Relaxed structures: La3Y2Sn3

One point defect at a time was put into La3Y2Sn3: Sn vacancy; La vacancy; Y interstitial. The perfect cell has 32 atoms. Its lattice was held, and the atoms relaxed.

A neutral Sn vacancy in La3Y2Sn3 (P63/mcm), 32-atom cell, relaxed in r2SCAN:
{"group": "Amm2", "cell": {"a": 13.661, "b": 16.129, "c": 9.312}, "sites": [["La", "2a", 0, 0, 0.7535], ["La", "2b", 0.5, 0, 0.7282], ["La", "4c", 0.2422, 0, 0.2469], ["La", "4d", 0, 0.1225, 0.123], ["La", "4e", 0.5, 0.1191, 0.1271], ["La", "8f", 0.2528, 0.121, 0.8785], ["Sn", "2a", 0, 0, 0.3983], ["Sn", "4c", 0.2544, 0, 0.5993], ["Sn", "4d", 0, 0.1984, 0.8008], ["Sn", "4e", 0.5, 0.1969, 0.8034], ["Sn", "8f", 0.2486, 0.1986, 0.2005], ["Y", "8f", 0.1254, 0.1676, 0.5007], ["Y", "8f", 0.3736, 0.1734, 0.5003]]}

A neutral Sn vacancy in La3Y2Sn3 (P63/mcm), 32-atom cell, relaxed in PBEsol:
{"group": "Amm2", "cell": {"a": 13.272, "b": 15.956, "c": 9.212}, "sites": [["La", "2a", 0, 0, 0.7327], ["La", "2b", 0.5, 0, 0.7525], ["La", "4c", 0.2552, 0, 0.2452], ["La", "4d", 0, 0.1198, 0.1319], ["La", "4e", 0.5, 0.1225, 0.1231], ["La", "8f", 0.2467, 0.1214, 0.8773], ["Sn", "2b", 0.5, 0, 0.3987], ["Sn", "4c", 0.2478, 0, 0.598], ["Sn", "4d", 0, 0.1968, 0.8048], ["Sn", "4e", 0.5, 0.199, 0.8001], ["Sn", "8f", 0.2512, 0.1992, 0.2], ["Y", "8f", 0.1267, 0.1716, 0.5006], ["Y", "8f", 0.3743, 0.1674, 0.4998]]}

A neutral La vacancy in La3Y2Sn3 (P63/mcm), 32-atom cell, relaxed in r2SCAN:
{"group": "Amm2", "cell": {"a": 13.661, "b": 16.129, "c": 9.312}, "sites": [["La", "2a", 0, 0, 0.7557], ["La", "4c", 0.2482, 0, 0.2473], ["La", "4d", 0, 0.1216, 0.122], ["La", "4e", 0.5, 0.1257, 0.1234], ["La", "8f", 0.2546, 0.1216, 0.8742], ["Sn", "2a", 0, 0, 0.3987], ["Sn", "2b", 0.5, 0, 0.3918], ["Sn", "4c", 0.2387, 0, 0.5991], ["Sn", "4d", 0, 0.1991, 0.7996], ["Sn", "4e", 0.5, 0.1986, 0.8047], ["Sn", "8f", 0.2513, 0.1987, 0.1976], ["Y", "8f", 0.1246, 0.1693, 0.4991], ["Y", "8f", 0.3764, 0.1599, 0.5058]]}

A neutral La vacancy in La3Y2Sn3 (P63/mcm), 32-atom cell, relaxed in PBEsol:
{"group": "Amm2", "cell": {"a": 13.272, "b": 15.956, "c": 9.212}, "sites": [["La", "2b", 0.5, 0, 0.7589], ["La", "4c", 0.2515, 0, 0.2461], ["La", "4d", 0, 0.1251, 0.1222], ["La", "4e", 0.5, 0.1218, 0.1235], ["La", "8f", 0.2452, 0.1215, 0.8745], ["Sn", "2a", 0, 0, 0.3936], ["Sn", "2b", 0.5, 0, 0.4031], ["Sn", "4c", 0.2624, 0, 0.5971], ["Sn", "4d", 0, 0.1994, 0.8027], ["Sn", "4e", 0.5, 0.1993, 0.7995], ["Sn", "8f", 0.2478, 0.1996, 0.1986], ["Y", "8f", 0.1241, 0.1601, 0.5046], ["Y", "8f", 0.3752, 0.1701, 0.4991]]}

A neutral Y interstitial in La3Y2Sn3 (P63/mcm), 32-atom cell, relaxed in r2SCAN:
33
Lattice="9.312 0 0 -4.656 8.0644 0 0 0 13.6605" pbc="T T T"
Y 4.565 2.734 0.147
Y 0.085 5.321 0.147
La 4.225 7.318 0.264
Sn 1.736 3.006 1.85
La 8.009 2.085 1.864
Sn 6.266 4.903 1.869
Sn 1.113 7.878 1.869
La -2.199 7.978 1.864
Y 3.225 5.585 2.418
Y 4.631 2.526 3.594
Y -0.127 5.273 3.594
La 5.76 5.992 5.244
La 2.309 7.985 5.244
La 1.113 1.928 5.252
Sn 7.418 3.114 5.279
Sn -1.012 7.981 5.279
Sn 2.755 4.772 5.389
Y 4.627 2.601 6.979
Y -0.061 5.308 6.979
Sn 6.465 4.803 8.65
Sn 0.927 8 8.65
La 8.132 1.939 8.655
Sn 1.814 3.142 8.712
La 3.466 6.003 8.659
La -2.387 8.012 8.655
Y 4.66 2.62 10.376
Y -0.061 5.346 10.376
Sn 2.809 4.866 12.027
La 5.878 5.909 11.954
La 2.178 8.045 11.954
La 1.157 2.004 12.064
Sn 7.487 3.115 12.086
Sn -1.046 8.041 12.086

A neutral Y interstitial in La3Y2Sn3 (P63/mcm), 32-atom cell, relaxed in PBEsol:
33
Lattice="9.212 0 0 -4.606 7.9778 0 0 0 13.2723" pbc="T T T"
Y 4.548 2.643 0.144
Y 0.015 5.26 0.144
La 4.263 7.383 0.252
Sn 1.71 2.962 1.8
Sn 6.215 4.856 1.796
Sn 1.098 7.81 1.796
La 7.916 2.081 1.852
La -2.156 7.896 1.852
Y 3.192 5.529 2.189
Y 4.565 2.51 3.487
Y -0.109 5.209 3.487
La 1.097 1.9 5.112
Sn 7.327 3.092 5.149
La 5.688 5.932 5.075
Sn -0.986 7.892 5.149
La 2.294 7.892 5.075
Sn 2.722 4.715 5.199
Y 4.568 2.582 6.784
Y -0.048 5.247 6.784
La 8.04 1.903 8.426
Sn 6.4 4.732 8.401
La 3.428 5.938 8.436
La -2.372 7.914 8.426
Sn 0.898 7.908 8.401
Sn 1.797 3.113 8.454
Y 4.593 2.586 10.09
Y -0.057 5.27 10.09
La 5.814 5.82 11.635
La 2.134 7.946 11.635
La 1.163 2.014 11.707
Sn 7.4 3.057 11.736
Sn -1.053 7.937 11.736
Sn 2.784 4.822 11.765
